Relaxed structures: Mn2FeCo

A uniaxial stress strained Mn2FeCo along [001]. Positive strain is tensile. The atoms and the rest of the lattice relaxed, so that the only stress is the imposed one.

Mn2FeCo (P4/mmm), -2% uniaxial strain along [001], spin-polarized, relaxed in PBEsol (VASP):
{"group": "P4/mmm", "cell": {"a": 2.808, "c": 5.481}, "sites": [["Co", "1c", 0.5, 0.5, 0], ["Fe", "1d", 0.5, 0.5, 0.5], ["Mn", "2g", 0, 0, 0.2532]]}

Mn2FeCo (P4/mmm), -1% uniaxial strain along [001], spin-polarized, relaxed in PBEsol (VASP):
{"group": "P4/mmm", "cell": {"a": 2.798, "c": 5.537}, "sites": [["Co", "1c", 0.5, 0.5, 0], ["Fe", "1d", 0.5, 0.5, 0.5], ["Mn", "2g", 0, 0, 0.2533]]}

Mn2FeCo (P4/mmm), +1% uniaxial strain along [001], spin-polarized, relaxed in PBEsol (VASP):
{"group": "P4/mmm", "cell": {"a": 2.776, "c": 5.649}, "sites": [["Co", "1c", 0.5, 0.5, 0], ["Fe", "1d", 0.5, 0.5, 0.5], ["Mn", "2g", 0, 0, 0.2533]]}

Mn2FeCo (P4/mmm), +2% uniaxial strain along [001], spin-polarized, relaxed in PBEsol (VASP):
{"group": "P4/mmm", "cell": {"a": 2.766, "c": 5.705}, "sites": [["Co", "1c", 0.5, 0.5, 0], ["Fe", "1d", 0.5, 0.5, 0.5], ["Mn", "2g", 0, 0, 0.2532]]}

Mn2FeCo (P4/mmm), +2% uniaxial strain along [001], other dimensions held, spin-polarized, relaxed in PBEsol (VASP):
{"group": "P4/mmm", "cell": {"a": 2.787, "c": 5.705}, "sites": [["Co", "1c", 0.5, 0.5, 0], ["Fe", "1d", 0.5, 0.5, 0.5], ["Mn", "2g", 0, 0, 0.2533]]}
